Relaxed structures: Pd7Te

One point defect at a time was put into Pd7Te: Pd vacancy (next to 12 Pd); Te vacancy; Pd-on-Te antisite. The perfect cell has 32 atoms. Its lattice was held, and the atoms relaxed.

Pd7Te (Fm-3m), relaxed in SG4 (VASP):
{"group": "Fm-3m", "cell": {"a": 7.871}, "sites": [["Pd", "4a", 0, 0, 0], ["Pd", "24d", 0, 0.25, 0.25], ["Te", "4b", 0, 0, 0.5]]}

A neutral Pd vacancy (next to 12 Pd) in Pd7Te (Fm-3m), 32-atom cell, relaxed in r2SCAN (our DFT code):
{"group": "Pm-3m", "cell": {"a": 7.947}, "sites": [["Pd", "3c", 0, 0.5, 0.5], ["Pd", "12i", 0, 0.2475, 0.2475], ["Pd", "12j", 0.2493, 0.2493, 0.5], ["Te", "1b", 0.5, 0.5, 0.5], ["Te", "3d", 0, 0, 0.5]]}

A neutral Pd vacancy (next to 12 Pd) in Pd7Te (Fm-3m), 32-atom cell, relaxed in PBEsol (our DFT code):
{"group": "Pm-3m", "cell": {"a": 7.879}, "sites": [["Pd", "3c", 0, 0.5, 0.5], ["Pd", "12i", 0, 0.2477, 0.2477], ["Pd", "12j", 0.2494, 0.2494, 0.5], ["Te", "1b", 0.5, 0.5, 0.5], ["Te", "3d", 0, 0, 0.5]]}

A neutral Pd vacancy (next to 12 Pd) in Pd7Te (Fm-3m), 32-atom cell, relaxed in SG4 (VASP):
{"group": "Pm-3m", "cell": {"a": 7.871}, "sites": [["Pd", "3c", 0, 0.5, 0.5], ["Pd", "12i", 0, 0.2477, 0.2477], ["Pd", "12j", 0.2494, 0.2494, 0.5], ["Te", "1b", 0.5, 0.5, 0.5], ["Te", "3d", 0, 0, 0.5]]}

A neutral Te vacancy in Pd7Te (Fm-3m), 32-atom cell, relaxed in r2SCAN (our DFT code):
{"group": "Pm-3m", "cell": {"a": 7.947}, "sites": [["Pd", "1a", 0, 0, 0], ["Pd", "3c", 0, 0.5, 0.5], ["Pd", "12i", 0, 0.2519, 0.2519], ["Pd", "12j", 0.2551, 0.2551, 0.5], ["Te", "3d", 0, 0, 0.5]]}

A neutral Te vacancy in Pd7Te (Fm-3m), 32-atom cell, relaxed in PBEsol (our DFT code):
{"group": "Pm-3m", "cell": {"a": 7.879}, "sites": [["Pd", "1a", 0, 0, 0], ["Pd", "3c", 0, 0.5, 0.5], ["Pd", "12i", 0, 0.2517, 0.2517], ["Pd", "12j", 0.255, 0.255, 0.5], ["Te", "3d", 0, 0, 0.5]]}

A neutral Te vacancy in Pd7Te (Fm-3m), 32-atom cell, relaxed in SG4 (VASP):
{"group": "Pm-3m", "cell": {"a": 7.871}, "sites": [["Pd", "1a", 0, 0, 0], ["Pd", "3c", 0, 0.5, 0.5], ["Pd", "12i", 0, 0.2517, 0.2517], ["Pd", "12j", 0.2548, 0.2548, 0.5], ["Te", "3d", 0, 0, 0.5]]}

A neutral Pd-on-Te antisite in Pd7Te (Fm-3m), 32-atom cell, relaxed in r2SCAN (our DFT code):
{"group": "Pm-3m", "cell": {"a": 7.947}, "sites": [["Pd", "1a", 0, 0, 0], ["Pd", "1b", 0.5, 0.5, 0.5], ["Pd", "3c", 0, 0.5, 0.5], ["Pd", "12i", 0, 0.2506, 0.2506], ["Pd", "12j", 0.251, 0.251, 0.5], ["Te", "3d", 0, 0, 0.5]]}

A neutral Pd-on-Te antisite in Pd7Te (Fm-3m), 32-atom cell, relaxed in PBEsol (our DFT code):
{"group": "Pm-3m", "cell": {"a": 7.879}, "sites": [["Pd", "1a", 0, 0, 0], ["Pd", "1b", 0.5, 0.5, 0.5], ["Pd", "3c", 0, 0.5, 0.5], ["Pd", "12i", 0, 0.2505, 0.2505], ["Pd", "12j", 0.2511, 0.2511, 0.5], ["Te", "3d", 0, 0, 0.5]]}

A neutral Pd-on-Te antisite in Pd7Te (Fm-3m), 32-atom cell, relaxed in SG4 (VASP):
{"group": "Pm-3m", "cell": {"a": 7.871}, "sites": [["Pd", "1a", 0, 0, 0], ["Pd", "1b", 0.5, 0.5, 0.5], ["Pd", "3c", 0, 0.5, 0.5], ["Pd", "12i", 0, 0.2505, 0.2505], ["Pd", "12j", 0.251, 0.251, 0.5], ["Te", "3d", 0, 0, 0.5]]}
